Relaxed structures: Co3Rh5

In Co3Rh5, every Co atom was replaced by Fe or Ni. Each began in the structure of Co3Rh5, and the atoms and the lattice relaxed within its symmetry.

Co3Rh5 (P4/mmm), spin-polarized, relaxed in GAM (VASP) (doubtful):
{"group": "P4/mmm", "cell": {"a": 2.72, "c": 14.619}, "sites": [["Co", "1a", 0, 0, 0], ["Co", "2h", 0.5, 0.5, 0.3781], ["Rh", "1b", 0, 0, 0.5], ["Rh", "2g", 0, 0, 0.2576], ["Rh", "2h", 0.5, 0.5, 0.1207]]}
